Relaxed structures: Fe

One point defect at a time was put into pure Fe: Fe vacancy; H interstitial. The perfect cell has 32 atoms. Its lattice was held, and the atoms relaxed.

A neutral Fe vacancy in Fe (Im-3m), 32-atom cell, spin-polarized, relaxed in PBEsol (VASP):
{"group": "Fm-3m", "cell": {"a": 11.154}, "sites": [["Fe", "4b", 0, 0, 0.5], ["Fe", "8c", 0.25, 0.25, 0.25], ["Fe", "24d", 0, 0.25, 0.25], ["Fe", "24e", 0, 0, 0.251], ["Fe", "32f", 0.1217, 0.1217, 0.1217], ["Fe", "32f", 0.1254, 0.1254, 0.3746]]}

A neutral H interstitial in Fe (Im-3m), 32-atom cell, spin-polarized, relaxed in PBEsol (VASP):
{"group": "I-42m", "cell": {"a": 7.887, "c": 11.154}, "sites": [["Fe", "8i", 0.1244, 0.1244, 0.4374], ["Fe", "8i", 0.1253, 0.1253, 0.6873], ["Fe", "8i", 0.1253, 0.1253, 0.1879], ["Fe", "8i", 0.1314, 0.1314, 0.9346], ["Fe", "16j", 0.1235, 0.3744, 0.3119], ["Fe", "16j", 0.1242, 0.375, 0.5627], ["H", "2a", 0, 0, 0]]}
